Relaxed structures: Zr5Pt3

In Zr5Pt3, one Zr atom in 20 (8-fold site) was replaced by Nb, Mo or Hf. All runs used one cell of 32 atoms, in which the atoms and the lattice relaxed.

Zr5Pt3 (P63/mcm), relaxed in r2SCAN:
{"group": "P6_3/mcm", "cell": {"a": 8.273, "c": 5.371}, "sites": [["Pt", "6g", 0, 0.396, 0.75], ["Zr", "4d", "1/3", "2/3", 0], ["Zr", "6g", 0, 0.2467, 0.25]]}

Zr5Pt3 (P63/mcm), relaxed in PBEsol:
{"group": "P6_3/mcm", "cell": {"a": 8.199, "c": 5.324}, "sites": [["Pt", "6g", 0, 0.3969, 0.75], ["Zr", "4d", "1/3", "2/3", 0], ["Zr", "6g", 0, 0.246, 0.25]]}

Zr5Pt3 (P63/mcm), relaxed in HSE06:
{"group": "P6_3/mcm", "cell": {"a": 8.277, "c": 5.325}, "sites": [["Pt", "6g", 0, 0.3991, 0.75], ["Zr", "4d", "1/3", "2/3", 0], ["Zr", "6g", 0, 0.2476, 0.25]]}

Zr5Pt3 (P63/mcm), relaxed in HISS:
{"group": "P6_3/mcm", "cell": {"a": 8.272, "c": 5.317}, "sites": [["Pt", "6g", 0, 0.3997, 0.75], ["Zr", "4d", "1/3", "2/3", 0], ["Zr", "6g", 0, 0.2479, 0.25]]}

Nb substituting for Zr (8-fold site) in Zr5Pt3 (P63/mcm), 1 in 20, relaxed in r2SCAN:
{"group": "P312", "cell": {"a": 8.266, "c": 10.7}, "sites": [["Nb", "1c", "1/3", "2/3", 0], ["Pt", "6l", 0.0026, 0.3999, 0.3766], ["Pt", "6l", 0.3953, 0.0019, 0.8751], ["Zr", "1d", "1/3", "2/3", 0.5], ["Zr", "1e", "2/3", "1/3", 0], ["Zr", "1f", "2/3", "1/3", 0.5], ["Zr", "2h", "1/3", "2/3", 0.2388], ["Zr", "2i", "2/3", "1/3", 0.2503], ["Zr", "6l", 0.0016, 0.2476, 0.6261], ["Zr", "6l", 0.2484, 0.001, 0.124]]}

Nb substituting for Zr (8-fold site) in Zr5Pt3 (P63/mcm), 1 in 20, relaxed in PBEsol:
{"group": "P312", "cell": {"a": 8.195, "c": 10.603}, "sites": [["Nb", "1c", "1/3", "2/3", 0], ["Pt", "6l", 0.0026, 0.4005, 0.3768], ["Pt", "6l", 0.3961, 0.0017, 0.8752], ["Zr", "1d", "1/3", "2/3", 0.5], ["Zr", "1e", "2/3", "1/3", 0], ["Zr", "1f", "2/3", "1/3", 0.5], ["Zr", "2h", "1/3", "2/3", 0.2398], ["Zr", "2i", "2/3", "1/3", 0.2504], ["Zr", "6l", 0.0013, 0.2468, 0.6262], ["Zr", "6l", 0.2475, 0.0003, 0.124]]}

Nb substituting for Zr (8-fold site) in Zr5Pt3 (P63/mcm), 1 in 20, relaxed in HSE06:
{"group": "P312", "cell": {"a": 8.267, "c": 10.621}, "sites": [["Nb", "1c", "1/3", "2/3", 0], ["Pt", "6l", 0.0001, 0.3996, 0.8766], ["Pt", "6l", 0.0027, 0.4017, 0.3753], ["Zr", "1d", "1/3", "2/3", 0.5], ["Zr", "1e", "2/3", "1/3", 0], ["Zr", "1f", "2/3", "1/3", 0.5], ["Zr", "2h", "1/3", "2/3", 0.24], ["Zr", "2i", "2/3", "1/3", 0.25], ["Zr", "6l", 0.0013, 0.249, 0.6256], ["Zr", "6l", 0.2486, 0.0012, 0.1246]]}

Nb substituting for Zr (8-fold site) in Zr5Pt3 (P63/mcm), 1 in 20, relaxed in HISS:
{"group": "P312", "cell": {"a": 8.259, "c": 10.619}, "sites": [["Nb", "1c", "1/3", "2/3", 0], ["Pt", "6l", 0.0007, 0.4006, 0.8774], ["Pt", "6l", 0.0026, 0.4016, 0.3749], ["Zr", "1d", "1/3", "2/3", 0.5], ["Zr", "1e", "2/3", "1/3", 0], ["Zr", "1f", "2/3", "1/3", 0.5], ["Zr", "2h", "1/3", "2/3", 0.2405], ["Zr", "2i", "2/3", "1/3", 0.2501], ["Zr", "6l", 0.0012, 0.2494, 0.6255], ["Zr", "6l", 0.2482, 0.0009, 0.1247]]}

Mo substituting for Zr (8-fold site) in Zr5Pt3 (P63/mcm), 1 in 20, relaxed in r2SCAN:
{"group": "P312", "cell": {"a": 8.263, "c": 10.665}, "sites": [["Mo", "1c", "1/3", "2/3", 0], ["Pt", "6l", 0.0045, 0.402, 0.3764], ["Pt", "6l", 0.3942, 0.0054, 0.8751], ["Zr", "1d", "1/3", "2/3", 0.5], ["Zr", "1e", "2/3", "1/3", 0], ["Zr", "1f", "2/3", "1/3", 0.5], ["Zr", "2h", "1/3", "2/3", 0.2312], ["Zr", "2i", "2/3", "1/3", 0.251], ["Zr", "6l", 0.0001, 0.2492, 0.1231], ["Zr", "6l", 0.0025, 0.248, 0.6267]]}

Mo substituting for Zr (8-fold site) in Zr5Pt3 (P63/mcm), 1 in 20, relaxed in PBEsol:
{"group": "P312", "cell": {"a": 8.192, "c": 10.567}, "sites": [["Mo", "1c", "1/3", "2/3", 0], ["Pt", "6l", 0.0042, 0.4026, 0.3766], ["Pt", "6l", 0.3947, 0.0041, 0.8751], ["Zr", "1d", "1/3", "2/3", 0.5], ["Zr", "1e", "2/3", "1/3", 0], ["Zr", "1f", "2/3", "1/3", 0.5], ["Zr", "2h", "1/3", "2/3", 0.2331], ["Zr", "2i", "2/3", "1/3", 0.2507], ["Zr", "6l", 0.0011, 0.2493, 0.1231], ["Zr", "6l", 0.0017, 0.2468, 0.6269]]}

Mo substituting for Zr (8-fold site) in Zr5Pt3 (P63/mcm), 1 in 20, relaxed in HSE06:
{"group": "P312", "cell": {"a": 8.257, "c": 10.596}, "sites": [["Mo", "1c", "1/3", "2/3", 0], ["Pt", "6l", 0.0047, 0.4045, 0.3764], ["Pt", "6l", 0.3963, 0.0055, 0.875], ["Zr", "1d", "1/3", "2/3", 0.5], ["Zr", "1e", "2/3", "1/3", 0], ["Zr", "1f", "2/3", "1/3", 0.5], ["Zr", "2h", "1/3", "2/3", 0.2301], ["Zr", "2i", "2/3", "1/3", 0.251], ["Zr", "6l", 0.0028, 0.2486, 0.6266], ["Zr", "6l", 0.2499, 0.0015, 0.1233]]}

Mo substituting for Zr (8-fold site) in Zr5Pt3 (P63/mcm), 1 in 20, relaxed in HISS:
{"group": "P312", "cell": {"a": 8.251, "c": 10.586}, "sites": [["Mo", "1c", "1/3", "2/3", 0], ["Pt", "6l", 0.0046, 0.4041, 0.3758], ["Pt", "6l", 0.3979, 0.0036, 0.8766], ["Zr", "1d", "1/3", "2/3", 0.5], ["Zr", "1e", "2/3", "1/3", 0], ["Zr", "1f", "2/3", "1/3", 0.5], ["Zr", "2h", "1/3", "2/3", 0.2316], ["Zr", "2i", "2/3", "1/3", 0.2506], ["Zr", "6l", 0.0022, 0.2492, 0.6263], ["Zr", "6l", 0.2497, 0.0019, 0.1239]]}

Hf substituting for Zr (8-fold site) in Zr5Pt3 (P63/mcm), 1 in 20, relaxed in r2SCAN:
{"group": "P312", "cell": {"a": 8.267, "c": 10.745}, "sites": [["Hf", "1c", "1/3", "2/3", 0], ["Pt", "6l", 0.0023, 0.3991, 0.8769], ["Pt", "6l", 0.3956, 0.0009, 0.3738], ["Zr", "1d", "1/3", "2/3", 0.5], ["Zr", "1e", "2/3", "1/3", 0], ["Zr", "1f", "2/3", "1/3", 0.5], ["Zr", "2h", "1/3", "2/3", 0.253], ["Zr", "2i", "2/3", "1/3", 0.2497], ["Zr", "6l", 0.0018, 0.2481, 0.1249], ["Zr", "6l", 0.247, 0.0007, 0.625]]}

Hf substituting for Zr (8-fold site) in Zr5Pt3 (P63/mcm), 1 in 20, relaxed in PBEsol:
{"group": "P312", "cell": {"a": 8.195, "c": 10.652}, "sites": [["Hf", "1c", "1/3", "2/3", 0], ["Pt", "6l", 0.0022, 0.4002, 0.8771], ["Pt", "6l", 0.3964, 0.0008, 0.3736], ["Zr", "1d", "1/3", "2/3", 0.5], ["Zr", "1e", "2/3", "1/3", 0], ["Zr", "1f", "2/3", "1/3", 0.5], ["Zr", "2h", "1/3", "2/3", 0.253], ["Zr", "2i", "2/3", "1/3", 0.2498], ["Zr", "6l", 0.0015, 0.2471, 0.125], ["Zr", "6l", 0.2464, 0.0005, 0.6249]]}

Hf substituting for Zr (8-fold site) in Zr5Pt3 (P63/mcm), 1 in 20, relaxed in HSE06:
{"group": "P312", "cell": {"a": 8.273, "c": 10.658}, "sites": [["Hf", "1c", "1/3", "2/3", 0], ["Pt", "6l", 0.0019, 0.4012, 0.876], ["Pt", "6l", 0.3992, 0.001, 0.3745], ["Zr", "1d", "1/3", "2/3", 0.5], ["Zr", "1e", "2/3", "1/3", 0], ["Zr", "1f", "2/3", "1/3", 0.5], ["Zr", "2h", "1/3", "2/3", 0.2534], ["Zr", "2i", "2/3", "1/3", 0.2495], ["Zr", "6l", 0.0016, 0.2491, 0.1248], ["Zr", "6l", 0.2477, 0.0008, 0.6251]]}

Hf substituting for Zr (8-fold site) in Zr5Pt3 (P63/mcm), 1 in 20, relaxed in HISS:
{"group": "P312", "cell": {"a": 8.268, "c": 10.641}, "sites": [["Hf", "1c", "1/3", "2/3", 0], ["Pt", "6l", 0.002, 0.4015, 0.8757], ["Pt", "6l", 0.4, 0.0011, 0.3749], ["Zr", "1d", "1/3", "2/3", 0.5], ["Zr", "1e", "2/3", "1/3", 0], ["Zr", "1f", "2/3", "1/3", 0.5], ["Zr", "2h", "1/3", "2/3", 0.2534], ["Zr", "2i", "2/3", "1/3", 0.2492], ["Zr", "6l", 0.0015, 0.2494, 0.1247], ["Zr", "6l", 0.2478, 0.0007, 0.6251]]}
